Relaxed structures: Ta4WTe10

One point defect at a time was put into Ta4WTe10: Te vacancy (site 2 of 10); Te vacancy (site 10 of 10); Ta vacancy (site 4 of 4). The perfect cell has 45 atoms. Its lattice was held, and the atoms relaxed.

A neutral Te vacancy (site 2 of 10) in Ta4WTe10 (Cm), 45-atom cell, relaxed in r2SCAN+rVV10:
44
Lattice="0 6.337 0.0007 5.4881 -3.1685 0.0007 -1.8354 -1.0597 -34.9368" pbc="T T T"
W -1.829 -1.056 -34.832
W 1.825 -1.063 -34.831
W -0.008 2.112 -34.831
Te -0.002 -0.001 -33.08
Te 3.652 -0.001 -33.079
Te 1.825 3.163 -33.079
Te 1.826 -1.058 -29.795
Te -0.003 2.111 -29.795
Te 3.656 2.111 -29.794
Ta 3.655 -2.114 -27.982
Ta 1.826 1.054 -27.982
Ta -0.003 4.223 -27.982
Te 1.826 -1.058 -26.162
Te -0.004 2.11 -26.162
Te 3.655 2.11 -26.161
Te 3.655 -2.114 -22.878
Te 1.826 1.054 -22.878
Te -0.003 4.223 -22.878
Ta -0.004 -0.003 -21.063
Ta 3.655 -0.001 -21.063
Ta 1.826 3.166 -21.063
Te 3.655 -2.115 -19.241
Te 1.825 1.054 -19.241
Te -0.004 4.222 -19.241
Te -0.001 -0.001 -15.953
Te 3.655 -0.006 -15.952
Te 1.822 3.168 -15.952
Ta 1.825 -1.059 -14.133
Ta -0.004 2.11 -14.133
Ta 3.654 2.11 -14.143
Te -0.01 -0.006 -12.316
Te 3.654 0.003 -12.315
Te 1.83 3.163 -12.315
Te 1.827 -1.058 -9.085
Te -0.002 2.111 -9.085
Ta 3.656 -1.453 -7.037
Ta 1.254 0.724 -7.038
Te 3.657 2.111 -7.05
Ta 0.569 3.893 -7.037
Te 1.827 -1.058 -4.99
Te -0.003 2.111 -4.99
Te 3.661 -2.122 -1.645
Te 1.841 1.063 -1.646
Te -0.007 4.231 -1.645

A neutral Te vacancy (site 2 of 10) in Ta4WTe10 (Cm), 45-atom cell, relaxed in rVV10:
44
Lattice="-0.0001 6.4316 0.0011 5.5699 -3.2159 0.0011 -1.8673 -1.0781 -34.9061" pbc="T T T"
W -1.858 -1.073 -34.826
W 1.848 -1.083 -34.825
W -0.014 2.142 -34.825
Te -0.005 -0.003 -33.043
Te 3.701 -0.003 -33.042
Te 1.848 3.207 -33.042
Te 1.851 -1.075 -29.807
Te -0.005 2.141 -29.807
Te 3.708 2.141 -29.806
Ta 3.707 -2.147 -27.967
Ta 1.851 1.069 -27.967
Ta -0.006 4.284 -27.967
Te 1.85 -1.076 -26.12
Te -0.006 2.14 -26.12
Te 3.707 2.14 -26.119
Te 3.708 -2.147 -22.879
Te 1.851 1.069 -22.879
Te -0.005 4.285 -22.879
Ta -0.006 -0.004 -21.037
Ta 3.708 -0.003 -21.036
Ta 1.851 3.212 -21.036
Te 3.707 -2.148 -19.186
Te 1.85 1.068 -19.186
Te -0.006 4.284 -19.186
Te -0.003 -0.002 -15.946
Te 3.707 -0.007 -15.945
Te 1.847 3.214 -15.945
Ta 1.85 -1.076 -14.098
Ta -0.007 2.14 -14.098
Ta 3.706 2.14 -14.109
Te -0.015 -0.009 -12.254
Te 3.706 0.004 -12.253
Te 1.856 3.207 -12.253
Te 1.852 -1.075 -9.101
Te -0.005 2.142 -9.101
Ta 3.708 -1.485 -7.025
Ta 1.274 0.735 -7.025
Te 3.708 2.141 -7.043
Ta 0.568 3.953 -7.025
Te 1.851 -1.076 -4.949
Te -0.006 2.141 -4.949
Te 3.716 -2.158 -1.699
Te 1.874 1.082 -1.701
Te -0.01 4.297 -1.699

A neutral Te vacancy (site 10 of 10) in Ta4WTe10 (Cm), 45-atom cell, relaxed in r2SCAN+rVV10:
44
Lattice="0 6.337 0.0007 5.4881 -3.1685 0.0007 -1.8354 -1.0597 -34.9368" pbc="T T T"
W 2.301 -1.336 -34.915
Te -0.006 -0.004 -34.912
W 3.175 1.833 -34.915
W -0.006 2.66 -34.915
Te 3.652 -0.004 -32.987
Te 1.823 3.165 -32.987
Te 1.81 -1.05 -29.702
Te -0.004 2.092 -29.702
Te 3.67 2.119 -29.701
Ta 3.625 -2.098 -27.88
Ta 1.854 1.07 -27.881
Ta -0.004 4.189 -27.88
Te 1.817 -1.055 -26.063
Te -0.005 2.101 -26.063
Te 3.661 2.114 -26.062
Te 3.656 -2.115 -22.732
Te 1.825 1.054 -22.732
Te -0.003 4.223 -22.732
Ta -0.004 -0.002 -20.915
Ta 3.655 -0.002 -20.914
Ta 1.826 3.166 -20.914
Te 3.655 -2.114 -19.093
Te 1.826 1.054 -19.093
Te -0.004 4.222 -19.093
Te -0.002 -0.001 -15.765
Te 3.656 -0.001 -15.764
Te 1.827 3.167 -15.764
Ta 1.827 -1.058 -13.948
Ta -0.003 2.111 -13.948
Ta 3.657 2.111 -13.948
Te -0.002 -0.001 -12.126
Te 3.656 -0.001 -12.125
Te 1.827 3.166 -12.125
Te 1.828 -1.061 -8.792
Te -0.005 2.114 -8.792
Te 3.661 2.114 -8.791
Ta 3.657 -2.113 -6.972
Ta 1.828 1.055 -6.99
Ta -0.001 4.224 -6.972
Te 1.828 -1.049 -5.154
Te 0.006 2.107 -5.154
Te 3.65 2.107 -5.153
Te 3.659 -2.112 -1.907
Te 0 4.225 -1.907

A neutral Te vacancy (site 10 of 10) in Ta4WTe10 (Cm), 45-atom cell, relaxed in rVV10:
44
Lattice="-0.0001 6.4316 0.0011 5.5699 -3.2159 0.0011 -1.8673 -1.0781 -34.9061" pbc="T T T"
W 2.332 -1.358 -34.878
Te -0.01 -0.006 -34.876
W 3.217 1.857 -34.878
W -0.01 2.699 -34.878
Te 3.703 -0.006 -32.916
Te 1.846 3.209 -32.916
Te 1.832 -1.067 -29.726
Te -0.008 2.12 -29.726
Te 3.723 2.149 -29.725
Ta 3.679 -2.134 -27.876
Ta 1.874 1.082 -27.876
Ta -0.008 4.253 -27.876
Te 1.842 -1.073 -26.03
Te -0.009 2.132 -26.03
Te 3.711 2.142 -26.029
Te 3.708 -2.148 -22.75
Te 1.85 1.068 -22.75
Te -0.006 4.285 -22.75
Ta -0.007 -0.004 -20.904
Ta 3.706 -0.004 -20.903
Ta 1.85 3.212 -20.903
Te 3.706 -2.148 -19.053
Te 1.85 1.068 -19.053
Te -0.007 4.283 -19.053
Te -0.004 -0.002 -15.775
Te 3.709 -0.002 -15.774
Te 1.852 3.213 -15.774
Ta 1.852 -1.075 -13.93
Ta -0.005 2.141 -13.93
Ta 3.709 2.141 -13.929
Te -0.005 -0.003 -12.078
Te 3.708 -0.003 -12.077
Te 1.851 3.212 -12.077
Te 1.855 -1.078 -8.796
Te -0.006 2.146 -8.796
Te 3.716 2.146 -8.795
Ta 1.854 1.071 -6.97
Ta 3.711 -2.145 -6.948
Ta -0.002 4.287 -6.948
Te 1.854 -1.061 -5.101
Te 0.008 2.137 -5.101
Te 3.7 2.136 -5.1
Te 3.714 -2.143 -1.936
Te 0.001 4.288 -1.936

A neutral Ta vacancy (site 4 of 4) in Ta4WTe10 (Cm), 45-atom cell, relaxed in r2SCAN+rVV10:
44
Lattice="0 6.337 0.0007 5.4881 -3.1685 0.0007 -1.8354 -1.0597 -34.9368" pbc="T T T"
Te -0.005 -0.003 -33.182
Te 3.653 -0.003 -33.178
Te 1.824 3.165 -33.178
Te 1.824 -1.059 -29.799
Te -0.005 2.11 -29.799
Te 3.653 2.109 -29.798
Ta 3.654 -2.116 -27.982
Ta 1.823 1.053 -27.983
Ta -0.005 4.223 -27.982
Te 1.824 -1.059 -26.158
Te -0.005 2.11 -26.158
Te 3.653 2.109 -26.157
Te 3.655 -2.115 -22.784
Te 1.825 1.054 -22.784
Te -0.004 4.222 -22.784
Ta -0.004 -0.002 -20.964
Ta 3.655 -0.002 -20.964
Ta 1.825 3.166 -20.964
Te 3.655 -2.115 -19.139
Te 1.825 1.054 -19.139
Te -0.004 4.222 -19.139
Te -0.002 -0.001 -15.757
Te 3.656 -0.001 -15.757
Te 1.827 3.167 -15.757
Ta 1.827 -1.062 -13.935
Ta -0.006 2.113 -13.935
Ta 3.66 2.113 -13.934
Te -0.004 -0.002 -12.115
Te 3.658 -0.002 -12.115
Te 1.827 3.169 -12.115
Te 1.827 -1.023 -8.801
Te 0.027 2.094 -8.801
Te 3.625 2.093 -8.797
Ta 3.657 -2.112 -7.044
Ta -0.001 4.223 -7.044
Te 1.829 -1.027 -5.243
Te 0.025 2.098 -5.243
Te 3.636 2.099 -5.24
Te 3.661 -2.111 -1.753
Te 0.002 4.226 -1.753
Te 1.831 1.057 -1.748
W 3.662 -0.001 0.003
W 1.831 3.172 0.003
W 5.487 3.168 0.004

A neutral Ta vacancy (site 4 of 4) in Ta4WTe10 (Cm), 45-atom cell, relaxed in rVV10:
44
Lattice="-0.0001 6.4316 0.0011 5.5699 -3.2159 0.0011 -1.8673 -1.0781 -34.9061" pbc="T T T"
Te -0.01 -0.006 -33.136
Te 3.703 -0.006 -33.129
Te 1.846 3.21 -33.129
Te 1.849 -1.077 -29.812
Te -0.008 2.139 -29.812
Te 3.705 2.139 -29.811
Ta 3.706 -2.149 -27.968
Ta 1.848 1.067 -27.968
Ta -0.008 4.284 -27.968
Te 1.849 -1.077 -26.116
Te -0.008 2.139 -26.116
Te 3.705 2.139 -26.114
Te 3.707 -2.148 -22.788
Te 1.85 1.068 -22.788
Te -0.006 4.284 -22.788
Ta -0.006 -0.004 -20.941
Ta 3.707 -0.004 -20.94
Ta 1.85 3.212 -20.94
Te 3.707 -2.148 -19.087
Te 1.85 1.068 -19.086
Te -0.007 4.284 -19.087
Te -0.006 -0.003 -15.771
Te 3.709 -0.003 -15.77
Te 1.851 3.214 -15.77
Ta 1.851 -1.076 -13.921
Ta -0.006 2.141 -13.921
Ta 3.709 2.141 -13.92
Te -0.009 -0.005 -12.072
Te 3.711 -0.005 -12.071
Te 1.851 3.216 -12.071
Te 1.854 -1.035 -8.799
Te 0.03 2.123 -8.799
Te 3.677 2.123 -8.797
Ta 3.711 -2.145 -7.019
Ta -0.003 4.286 -7.019
Te 1.854 -1.042 -5.189
Te 0.024 2.127 -5.189
Te 3.685 2.127 -5.187
Te 3.716 -2.143 -1.8
Te 1.859 1.073 -1.789
Te 0.002 4.289 -1.8
W 3.719 -0.002 -0.012
W 1.858 3.222 -0.012
W 5.567 3.214 -0.011
